Relaxed structures: Te

Shear strain was applied to pure Te between [1-100] and [0001]. The strain is the decrease of the right angle between them, in hundredths of a radian. Only the atoms relaxed in the strained cells.

Te (P3121), +1.5% shear strain between [1-100] and [0001], relaxed in PBE+D3(BJ) (GPAW) (doubtful):
{"group": "C2", "cell": {"a": 7.435, "b": 4.293, "c": 5.963, "beta": 90.86}, "sites": [["Te", "2a", 0, 0.2831, 0], ["Te", "4c", 0.1439, 0.8584, 0.6678]]}

Te (P3121), +3% shear strain between [1-100] and [0001], relaxed in PBE+D3(BJ) (GPAW) (doubtful):
{"group": "C2", "cell": {"a": 7.436, "b": 4.293, "c": 5.964, "beta": 91.72}, "sites": [["Te", "2a", 0, 0.2807, 0], ["Te", "4c", 0.1448, 0.8597, 0.669]]}

Te (P3121), +4.5% shear strain between [1-100] and [0001], relaxed in PBE+D3(BJ) (GPAW) (doubtful):
{"group": "C2", "cell": {"a": 7.437, "b": 4.293, "c": 5.964, "beta": 92.58}, "sites": [["Te", "2a", 0, 0.2783, 0], ["Te", "4c", 0.1454, 0.8609, 0.6702]]}
